Relaxed structures: CuIn3Bi3

In CuIn3Bi3, every Cu atom was replaced by Pd or Au. Each began in the structure of CuIn3Bi3, and the atoms and the lattice relaxed within its symmetry.

CuIn3Bi3 (Fmm2), unstable to distortion according to a learned potential, relaxed in r2SCAN:
{"group": "Fmm2", "cell": {"a": 4.482, "b": 4.911, "c": 33.526}, "sites": [["Bi", "4a", 0, 0, 0.2777], ["Bi", "4a", 0, 0, 0.6868], ["Bi", "4a", 0, 0, 0.8643], ["Cu", "4a", 0, 0, 0.1323], ["In", "4a", 0, 0, 0.0144], ["In", "4a", 0, 0, 0.4395], ["In", "4a", 0, 0, 0.585]]}

AuIn3Bi3 (Fmm2), held on the lattice of CuIn3Bi3, relaxed in PBEsol:
{"group": "Fmm2", "cell": {"a": 4.472, "b": 4.858, "c": 32.776}, "sites": [["Au", "4a", 0, 0, 0.1329], ["Bi", "4a", 0, 0, 0.2791], ["Bi", "4a", 0, 0, 0.6957], ["Bi", "4a", 0, 0, 0.8645], ["In", "4a", 0, 0, 0.0098], ["In", "4a", 0, 0, 0.4381], ["In", "4a", 0, 0, 0.5799]]}

AuIn3Bi3 (Fmm2), held on the lattice of CuIn3Bi3, relaxed in r2SCAN:
{"group": "Fmm2", "cell": {"a": 4.482, "b": 4.91, "c": 33.531}, "sites": [["Au", "4a", 0, 0, 0.1316], ["Bi", "4a", 0, 0, 0.2785], ["Bi", "4a", 0, 0, 0.6949], ["Bi", "4a", 0, 0, 0.8662], ["In", "4a", 0, 0, 0.0101], ["In", "4a", 0, 0, 0.4388], ["In", "4a", 0, 0, 0.5798]]}
